Crystal record: W8Re (I4/mmm)

This crystal was modelled from Nb8Mo (I4/mmm) by replacing Mo by Re, then replacing Nb by W.

Method
We optimised the atoms and lattice with plane-wave PBEsol in our DFT code, keeping the symmetry. For comparison we relaxed it with the hybrid HSE06 (our DFT code), the machine-learned potential PET-OMat-S and the hybrid HSE12s (our DFT code).

Computing times, on virtual CPUs of a shared AMD EPYC server
Method | k-points | One run
PBEsol (our DFT code) | 9×9×9 | 42 s on 1 CPU
SCAN+rVV10 (VASP) | 9×9×9 | not given
r2SCAN (our DFT code) | 9×9×9 | 40 s on 1 CPU
HSE06 (our DFT code) | 9×9×9 | 38 s on 16 CPUs
HSE12s (our DFT code) | 9×9×9 | 44 s on 16 CPUs
PET-OMat-S | n/a | under 1 s on 1 CPU
One run is the wall time to compute the 9-atom cell from scratch, at fixed geometry with those k-points, plus any analysis of its bands, orbitals and charges, which differs between methods.

HSE06 tends to make a metal's bands too wide and its moments too large, so a GGA is often nearer to measurement. HSE12s tends to make a metal's bands too wide and its moments too large, so a GGA is often nearer to measurement. HSE12s is a refit of the screened hybrid HSE06, with more exact exchange of half the range. The density of states is a broadened average over interpolated bands, and can be 20% or more from the value at the Fermi level itself.

Structure
The crystal is tetragonal (I4/mmm). Its primitive cell in fractional coordinates:
a, b, c = 3.146, 6.857, 6.857 Å; α, β, γ = 93.02°, 103.26°, 76.74°
W 0.6663 0 0.3326
W 0.3337 0 0.6674
W 0.3337 0.3326 0
W 0.6663 0.6674 0
W 0.6674 0.3326 0.6674
W 0.3326 0.6674 0.3326
W 0 0.6674 0.6674
W 0 0.3326 0.3326
Re 0 0 0

Stability
At 0 K, PBEsol finds no imaginary vibration at the zone centre. In PBEsol it is unstable against its elements.

Properties
Property | PBEsol | HSE06 | PET-OMat-S | HSE12s
Formation energy (eV/atom) | 0.022 | 0.013 | 0.018 | n/a
Volume per atom (Å³) | 15.57 | 15.68 | 16.05 | 15.62
Bulk modulus (GPa) | 331 | n/a | 296 | n/a
Density of states at E_F (states/eV per atom) | 0.60 | 0.44 | n/a | 0.44
Shear modulus (GPa) | 160 | n/a | 144 | n/a
Debye temperature from elasticity (K) | 379 | n/a | 362 | n/a
Highest phonon at Γ (cm⁻¹) | 199 | n/a | 200 | n/a

It has no band gap in PBEsol, and the states at the Fermi level are mainly W d. It has none in HSE06 or HSE12s either.